Relaxed structures: In5As4Sb

One point defect at a time was put into In5As4Sb: Sb-on-As antisite; As interstitial. The perfect cell has 30 atoms. Its lattice was held, and the atoms relaxed.

In5As4Sb (I-4), relaxed in PBE (VASP):
{"group": "I-4", "cell": {"a": 9.921, "c": 6.282}, "sites": [["As", "8g", 0.1001, 0.8036, 0.2494], ["In", "2b", 0, 0, 0.5], ["In", "8g", 0.1043, 0.2923, 0.0148], ["Sb", "2d", 0, 0.5, 0.75]]}

A neutral Sb-on-As antisite in In5As4Sb (I-4), 30-atom cell, relaxed in PBE (VASP):
30
Lattice="0 9.9211 0 9.9211 0 0 -4.9605 4.9605 -9.4227" pbc="T T T"
In -4.032 12.034 -9.402
In 3.948 7.847 -9.324
As -3.973 6.86 -7.857
As 1.991 8.923 -7.85
Sb -1.95 10.92 -7.85
As 3.92 12.942 -7.857
Sb 0.001 4.999 -7.849
In 2.899 10.957 -6.373
In 4.946 4.938 -6.282
In -2.941 8.779 -6.31
In 1.048 7.04 -6.192
In -0.994 12.924 -6.106
As 6.89 3.987 -4.686
As 3.012 5.954 -4.709
As -0.973 7.958 -4.697
Sb 4.94 9.899 -4.701
As 1.02 11.894 -4.695
In 2.088 3.937 -3.215
In 7.863 5.999 -3.229
In -0.011 9.946 -3.157
In 6.008 2.035 -3.066
In 3.906 7.851 -3.037
As 7.973 0.993 -1.565
As 3.993 2.984 -1.591
Sb -0.012 4.941 -1.585
As 5.965 6.927 -1.592
As 1.929 8.952 -1.592
In 2.901 1.031 -0.097
In 5.061 4.914 -0.071
In 6.994 8.901 -0.093

A neutral As interstitial in In5As4Sb (I-4), 30-atom cell, relaxed in PBE (VASP):
31
Lattice="0 9.9211 0 9.9211 0 0 -4.9605 4.9605 -9.4227" pbc="T T T"
In -0.15 9.804 -9.352
In -3.962 11.939 -9.349
In 2.106 13.983 -9.335
As 2.084 9.03 -8.021
Sb -0.235 4.939 -7.861
As -4.035 6.826 -7.946
As -2.077 10.806 -7.818
As 4.021 12.937 -7.809
In -3.15 8.815 -6.455
In 2.916 10.982 -6.379
In 5.255 4.818 -6.293
In 1.93 7.168 -6.226
In -1.05 12.66 -6.217
As -0.153 5.932 -5.343
Sb 4.884 9.896 -4.676
As 0.993 11.822 -4.747
As 7.053 3.901 -4.609
As 3.527 5.892 -4.593
As -1.429 7.918 -4.627
In 2.03 3.999 -3.398
In -0.036 9.821 -3.226
In 5.958 2.029 -3.068
In 7.563 6.003 -2.965
In 4.003 7.897 -2.882
As 3.91 3.029 -1.671
Sb -0.002 5.011 -1.675
As 7.949 0.939 -1.631
As 1.888 8.883 -1.592
As 5.84 6.979 -1.204
In 2.799 1.079 -0.244
In 8.949 2.875 -0.099
